MgInSnBi (P4mm)

The starting structure is a calculated one from the Alexandria database (agm005194413).

How was it computed?
The geometry is from r2SCAN (our DFT code, 500 eV cutoff) under symmetry constraints. Values from PBEsol (our DFT code) and the machine-learned potential PET-MAD-S 1.6 follow a separate relaxation.

Computing times, on virtual CPUs of a shared AMD EPYC server
Method | k-points | One run
r2SCAN (our DFT code) | 10×10×4 | 46 s on 1 CPU
r2SCAN (VASP) | 10×10×4 | not given
PBEsol (our DFT code) | 10×10×4 | 30 s on 1 CPU
MGGAC (VASP) | 10×10×4 | not given
r2SCAN+SOC (our DFT code) | 10×10×4 | 63 s on 1 CPU
HSE06 (our DFT code) | 10×10×4 | 48 s on 4 CPUs
PET-MAD-S 1.6 | n/a | under 1 s on 1 CPU
One run is the wall time to compute the 4-atom cell from scratch, at fixed geometry with those k-points, plus any analysis of its bands, orbitals and charges, which differs between methods.

The Fermi velocity is from interpolated bands, which at times puts it 10 to 20% too low. The density of states is a broadened average over interpolated bands, and can be 20% or more from the value at the Fermi level itself.

Where are the atoms?
{"space_group": "P4mm (No. 99)", "abc_angstrom": [3.462, 3.462, 8.99], "angles": [90, 90, 90], "sites": [["Mg", "1a", 0, 0, 0.0034], ["In", "1a", 0, 0, 0.4704], ["Sn", "1b", 0.5, 0.5, 0.2211], ["Bi", "1b", 0.5, 0.5, 0.7654]]}

What does the calculation predict?
Property | Method and value
Formation energy (eV/atom) | r2SCAN gives 0.005, PBEsol gives −0.076, PET-MAD-S 1.6 gives −0.017
Volume per atom (Å³) | r2SCAN gives 26.93, PBEsol gives 26.10, PET-MAD-S 1.6 gives 26.52
Bulk modulus (GPa) | PBEsol gives 48
Density of states at E_F (states/eV per atom) | r2SCAN gives 0.43, PBEsol gives 0.47
Highest phonon at Γ (cm⁻¹) | PBEsol gives 184, PET-MAD-S 1.6 gives 183
Mean Fermi velocity (10⁵ m/s) | r2SCAN gives 9.1, PBEsol gives 8.7

It has no band gap in r2SCAN, and the states at the Fermi level are mainly Bi p and Sn p. It has none in HSE06 either. With 14×14×5 k-points in place of 10×10×4, r2SCAN gives a mean Fermi velocity of 10.1 × 10⁵ m/s.

What is known of its stability?
At 0 K, PBEsol finds no imaginary vibration at the zone centre, though PET-MAD-S 1.6 finds a vibration that is very soft or unstable.